Relaxed structures: Sc2Si4O11

Hydrostatic pressure was applied to Sc2Si4O11. The atoms and the lattice relaxed at each pressure.

Sc2Si4O11 (P-1), unstable to distortion according to a learned potential, relaxed in LDA (SIESTA):
{"group": "P-1", "cell": {"a": 5.27, "b": 5.286, "c": 9.494, "alpha": 87.95, "beta": 80.31, "gamma": 63.21}, "sites": [["O", "1e", 0.5, 0.5, 0], ["O", "2i", 0.0427, 0.4328, 0.8519], ["O", "2i", 0.0788, 0.8296, 0.3429], ["O", "2i", 0.1024, 0.3121, 0.3835], ["O", "2i", 0.3918, 0.0033, 0.1464], ["O", "2i", 0.4179, 0.2065, 0.6165], ["Sc", "2i", 0.2991, 0.3001, 0.0001], ["Si", "2i", 0.0708, 0.3728, 0.681], ["Si", "2i", 0.2886, 0.9831, 0.316]]}

Sc2Si4O11 (P-1), at 1.5 GPa, relaxed in r2SCAN+D3(BJ) (VASP):
{"group": "P-1", "cell": {"a": 5.264, "b": 5.274, "c": 9.667, "alpha": 87.99, "beta": 80.59, "gamma": 63.53}, "sites": [["O", "1e", 0.5, 0.5, 0], ["O", "2i", 0.0409, 0.43, 0.8514], ["O", "2i", 0.0912, 0.82, 0.341], ["O", "2i", 0.1016, 0.3101, 0.378], ["O", "2i", 0.3904, 0.0025, 0.1476], ["O", "2i", 0.4107, 0.2019, 0.6221], ["Sc", "2i", 0.2972, 0.2979, 0], ["Si", "2i", 0.066, 0.3741, 0.6839], ["Si", "2i", 0.2923, 0.9821, 0.3143]]}

Sc2Si4O11 (P-1), at 1.5 GPa, relaxed in rev-vdW-DF2 (VASP):
{"group": "P-1", "cell": {"a": 5.297, "b": 5.307, "c": 9.738, "alpha": 87.7, "beta": 80.27, "gamma": 63.44}, "sites": [["O", "1e", 0.5, 0.5, 0], ["O", "2i", 0.0425, 0.4311, 0.8526], ["O", "2i", 0.0852, 0.8219, 0.3399], ["O", "2i", 0.0997, 0.3095, 0.3778], ["O", "2i", 0.3904, 0.0023, 0.1464], ["O", "2i", 0.415, 0.2046, 0.6219], ["Sc", "2i", 0.298, 0.2986, 0.0001], ["Si", "2i", 0.0693, 0.3748, 0.685], ["Si", "2i", 0.2893, 0.9815, 0.3133]]}

Sc2Si4O11 (P-1), at 1.5 GPa, relaxed in r2SCAN+rVV10 (VASP):
{"group": "P-1", "cell": {"a": 5.265, "b": 5.277, "c": 9.649, "alpha": 87.99, "beta": 80.49, "gamma": 63.53}, "sites": [["O", "1e", 0.5, 0.5, 0], ["O", "2i", 0.0415, 0.4302, 0.8511], ["O", "2i", 0.0886, 0.8216, 0.3415], ["O", "2i", 0.1009, 0.3107, 0.3788], ["O", "2i", 0.3901, 0.0027, 0.1478], ["O", "2i", 0.4125, 0.2022, 0.6211], ["Sc", "2i", 0.2972, 0.2978, 0], ["Si", "2i", 0.0674, 0.3737, 0.6832], ["Si", "2i", 0.291, 0.9825, 0.315]]}

Sc2Si4O11 (P-1), at 1.5 GPa, relaxed in LDA (SIESTA):
{"group": "P-1", "cell": {"a": 5.227, "b": 5.263, "c": 9.357, "alpha": 87.82, "beta": 79.6, "gamma": 63.5}, "sites": [["O", "1e", 0.5, 0.5, 0], ["O", "2i", 0.0484, 0.4365, 0.8486], ["O", "2i", 0.0536, 0.8466, 0.3451], ["O", "2i", 0.102, 0.3151, 0.3885], ["O", "2i", 0.3924, 0.0032, 0.1488], ["O", "2i", 0.4331, 0.2151, 0.6096], ["Sc", "2i", 0.2975, 0.2991, 0.0006], ["Si", "2i", 0.0823, 0.3714, 0.6754], ["Si", "2i", 0.2795, 0.9847, 0.3203]]}

Sc2Si4O11 (P-1), at 3 GPa, relaxed in r2SCAN+D3(BJ) (VASP):
{"group": "P-1", "cell": {"a": 5.232, "b": 5.252, "c": 9.557, "alpha": 87.83, "beta": 79.94, "gamma": 63.78}, "sites": [["O", "1e", 0.5, 0.5, 0], ["O", "2i", 0.0456, 0.4339, 0.849], ["O", "2i", 0.0751, 0.8291, 0.3427], ["O", "2i", 0.0993, 0.3114, 0.3824], ["O", "2i", 0.3916, 0.0027, 0.1496], ["O", "2i", 0.4217, 0.2081, 0.6164], ["Sc", "2i", 0.2961, 0.2969, 0.0003], ["Si", "2i", 0.0746, 0.3744, 0.6798], ["Si", "2i", 0.2859, 0.9827, 0.3178]]}

Sc2Si4O11 (P-1), at 3 GPa, relaxed in rev-vdW-DF2 (VASP):
{"group": "P-1", "cell": {"a": 5.262, "b": 5.282, "c": 9.61, "alpha": 87.58, "beta": 79.64, "gamma": 63.72}, "sites": [["O", "1e", 0.5, 0.5, 0], ["O", "2i", 0.0472, 0.4352, 0.8499], ["O", "2i", 0.0671, 0.8332, 0.3419], ["O", "2i", 0.0985, 0.3114, 0.3828], ["O", "2i", 0.3919, 0.0025, 0.1487], ["O", "2i", 0.4266, 0.2117, 0.6155], ["Sc", "2i", 0.2966, 0.2976, 0.0004], ["Si", "2i", 0.0782, 0.3746, 0.6803], ["Si", "2i", 0.2828, 0.9825, 0.3173]]}

Sc2Si4O11 (P-1), at 3 GPa, relaxed in r2SCAN+rVV10 (VASP):
{"group": "P-1", "cell": {"a": 5.233, "b": 5.254, "c": 9.54, "alpha": 87.85, "beta": 79.9, "gamma": 63.8}, "sites": [["O", "1e", 0.5, 0.5, 0], ["O", "2i", 0.0458, 0.4339, 0.8487], ["O", "2i", 0.0728, 0.8313, 0.3433], ["O", "2i", 0.0996, 0.3122, 0.3832], ["O", "2i", 0.3916, 0.0029, 0.1499], ["O", "2i", 0.4229, 0.2085, 0.6156], ["Sc", "2i", 0.296, 0.2968, 0.0003], ["Si", "2i", 0.0754, 0.3738, 0.6791], ["Si", "2i", 0.2852, 0.9833, 0.3184]]}

Sc2Si4O11 (P-1), at 3 GPa, relaxed in LDA (SIESTA):
{"group": "P-1", "cell": {"a": 5.176, "b": 5.233, "c": 9.223, "alpha": 87.82, "beta": 79.14, "gamma": 64.03}, "sites": [["O", "1e", 0.5, 0.5, 0], ["O", "2i", 0.0337, 0.8608, 0.3453], ["O", "2i", 0.0534, 0.4437, 0.8448], ["O", "2i", 0.1045, 0.3163, 0.3935], ["O", "2i", 0.397, 0.0033, 0.1514], ["O", "2i", 0.4452, 0.2237, 0.6028], ["Sc", "2i", 0.2952, 0.2977, 0.0011], ["Si", "2i", 0.0911, 0.3718, 0.6695], ["Si", "2i", 0.2744, 0.985, 0.3242]]}

Sc2Si4O11 (P-1), at 6 GPa, relaxed in r2SCAN+D3(BJ) (VASP):
{"group": "P-1", "cell": {"a": 5.1, "b": 5.142, "c": 9.385, "alpha": 87.42, "beta": 77.98, "gamma": 65.72}, "sites": [["O", "1e", 0.5, 0.5, 0], ["O", "2i", 0.0467, 0.8391, 0.3324], ["O", "2i", 0.0649, 0.4684, 0.8417], ["O", "2i", 0.0921, 0.3065, 0.3936], ["O", "2i", 0.4178, 0.008, 0.156], ["O", "2i", 0.4489, 0.228, 0.6022], ["Sc", "2i", 0.2887, 0.2908, 0.0011], ["Si", "2i", 0.0957, 0.3875, 0.672], ["Si", "2i", 0.2786, 0.9789, 0.3237]]}

Sc2Si4O11 (P-1), at 6 GPa, relaxed in rev-vdW-DF2 (VASP):
{"group": "P-1", "cell": {"a": 5.108, "b": 5.152, "c": 9.402, "alpha": 87.21, "beta": 77.65, "gamma": 66.02}, "sites": [["O", "1e", 0.5, 0.5, 0], ["O", "2i", 0.0402, 0.8425, 0.3288], ["O", "2i", 0.068, 0.4761, 0.8415], ["O", "2i", 0.0924, 0.305, 0.3958], ["O", "2i", 0.4243, 0.009, 0.156], ["O", "2i", 0.4542, 0.2335, 0.5997], ["Sc", "2i", 0.288, 0.2906, 0.0012], ["Si", "2i", 0.0991, 0.3904, 0.6714], ["Si", "2i", 0.2779, 0.9775, 0.3238]]}

Sc2Si4O11 (P-1), at 6 GPa, relaxed in r2SCAN+rVV10 (VASP):
{"group": "P-1", "cell": {"a": 5.091, "b": 5.138, "c": 9.37, "alpha": 87.42, "beta": 77.84, "gamma": 65.9}, "sites": [["O", "1e", 0.5, 0.5, 0], ["O", "2i", 0.0438, 0.841, 0.3317], ["O", "2i", 0.0664, 0.4707, 0.8411], ["O", "2i", 0.0922, 0.3067, 0.3945], ["O", "2i", 0.42, 0.0085, 0.1564], ["O", "2i", 0.4513, 0.2294, 0.601], ["Sc", "2i", 0.2879, 0.2902, 0.0012], ["Si", "2i", 0.0973, 0.388, 0.6712], ["Si", "2i", 0.2781, 0.979, 0.3243]]}

Sc2Si4O11 (P-1), at 6 GPa, relaxed in LDA (SIESTA) (doubtful: it relaxed to a cell whose proportions differ from the given one's by over 8%):
{"group": "P-1", "cell": {"a": 4.968, "b": 5.142, "c": 8.535, "alpha": 89.51, "beta": 78.71, "gamma": 67.99}, "sites": [["O", "1e", 0.5, 0.5, 0], ["O", "2i", 0.0077, 0.8796, 0.3185], ["O", "2i", 0.0748, 0.4996, 0.824], ["O", "2i", 0.1059, 0.3061, 0.4218], ["O", "2i", 0.4474, 0.023, 0.1612], ["O", "2i", 0.4865, 0.2429, 0.58], ["Sc", "2i", 0.2793, 0.2916, 0.0005], ["Si", "2i", 0.1176, 0.3746, 0.6387], ["Si", "2i", 0.2737, 0.9783, 0.3309]]}
